Crystal record: RhCu4Al5 (P4/mmm)

RhCu4Al5 was modelled from RhNi4Al5 (P4/mmm) by replacing Ni by Cu.

Our DFT code relaxed the cell in r2SCAN, with our DFT code's soft PAW datasets, plane waves to 500 eV, Gaussian smearing of 0.1 eV. A copy was also relaxed with PBEsol (our DFT code), the machine-learned potential PET-OMat-S and LAK (VASP).

Computing times, on virtual CPUs of a shared AMD EPYC server
Method | k-points | One run
r2SCAN (our DFT code) | 10×10×2 | 33 s on 1 CPU
PBEsol (our DFT code) | 10×10×2 | 26 s on 1 CPU
LAK (VASP) | 10×10×2 | not given
HSE06 (our DFT code) | 10×10×2 | 40 s on 4 CPUs
PET-OMat-S | n/a | under 1 s on 1 CPU
PBEsol+DMFT (w2dynamics) | 12×12×2 | not given
One run is the wall time to compute the 10-atom cell from scratch, at fixed geometry with those k-points, plus any analysis of its bands, orbitals and charges, which differs between methods. DMFT's k-points and times are for primitive cells, which can have fewer atoms, and one run covers its bands and all the iterations of its loop.

A machine-learned potential finds that this structure, once disturbed, distorts and gains at least 8 meV per atom. The density of states is a broadened average over interpolated bands, and can be 20% or more from the value at the Fermi level itself.

The crystal is tetragonal (P4/mmm). Its primitive cell in JSON:
{"lattice_angstrom": [[2.9586, 0.0, 0.0], [0.0, 2.9586, 0.0], [0.0, 0.0, 14.8749]], "species": ["Al", "Al", "Al", "Al", "Al", "Cu", "Cu", "Cu", "Cu", "Rh"], "fractional": [[0.5, 0.5, 0.5], [0.5, 0.5, 0.099], [0.5, 0.5, 0.901], [0.5, 0.5, 0.2991], [0.5, 0.5, 0.7009], [0.0, 0.0, 0.2017], [0.0, 0.0, 0.7983], [0.0, 0.0, 0.4007], [0.0, 0.0, 0.5993], [0.0, 0.0, 0.0]]}

Property | r2SCAN | PBEsol | PET-OMat-S | LAK
Formation energy (eV/atom) | −0.390 | −0.364 | −0.361 | −0.359
Volume per atom (Å³) | 13.02 | 12.99 | 13.31 | 13.38
Bulk modulus (GPa) | n/a | 141 | n/a | n/a
Density of states at E_F (states/eV per atom) | 0.29 | 0.32 | n/a | 0.31
Highest phonon at Γ (cm⁻¹) | n/a | 367 | 349 | n/a

It has no band gap in r2SCAN. It has none in HSE06 either. Dynamical mean-field theory (PBEsol+DMFT in w2dynamics; U = 4.5 eV and J = 0.67 eV on Rh d) describes the paramagnet at 600 K. Such results depend on U and J. The paramagnet is a Fermi liquid. It has a mass enhancement of 1.0 and no large unscreened d moment.

At 0 K, PET-OMat-S finds almost no stiffness against one strain.